Relaxed structures: TiHfCN

Films of TiHfCN with (110) faces were cut to different thicknesses. Each has the bulk's composition, and bare surfaces. Indices refer to the conventional cell of the ordered crystal (P4/mmm). The in-plane lattice was held at the bulk's, and all atoms relaxed.

TiHfCN (P4/mmm), relaxed in PBE (VASP):
{"group": "P4/mmm", "cell": {"a": 3.182, "c": 4.409}, "sites": [["C", "1b", 0, 0, 0.5], ["Hf", "1d", 0.5, 0.5, 0.5], ["N", "1c", 0.5, 0.5, 0], ["Ti", "1a", 0, 0, 0]]}

The (110) surface of TiHfCN (P4/mmm), 4.5 Å film, relaxed in PBE (VASP):
8
Lattice="4.4093 0 0 0 4.5006 0 0 0 15.2503" pbc="T T F"
N 0 0 6.508
Hf 2.205 0 6.531
C 2.205 2.25 6.498
Ti 0 2.25 6.669
Ti 0 0 8.581
N 0 2.25 8.742
Hf 2.205 2.25 8.72
C 2.205 0 8.752

The (110) surface of TiHfCN (P4/mmm), 6.8 Å film, relaxed in PBE (VASP):
12
Lattice="4.4093 0 0 0 4.5006 0 0 0 17.5006" pbc="T T F"
Hf 2.205 0 6.548
C 2.205 2.25 6.456
N 0 0 6.552
Ti 0 2.25 6.71
Ti 0 0 8.75
C 2.205 0 8.75
N 0 2.25 8.75
Hf 2.205 2.25 8.75
Ti 0 2.25 10.79
N 0 0 10.948
Hf 2.205 0 10.952
C 2.205 2.25 11.045

The (110) surface of TiHfCN (P4/mmm), 9.0 Å film, relaxed in PBE (VASP):
16
Lattice="4.4093 0 0 0 4.5006 0 0 0 19.7509" pbc="T T F"
Hf 2.205 0 6.549
C 2.205 2.25 6.46
N 0 0 6.578
Ti 0 2.25 6.716
C 2.205 0 8.708
N 0 2.25 8.722
Ti 0 0 8.802
Hf 2.205 2.25 8.782
Ti 0 2.25 10.949
N 0 0 11.029
Hf 2.205 0 10.969
C 2.205 2.25 11.043
Ti 0 0 13.035
N 0 2.25 13.173
Hf 2.205 2.25 13.202
C 2.205 0 13.291
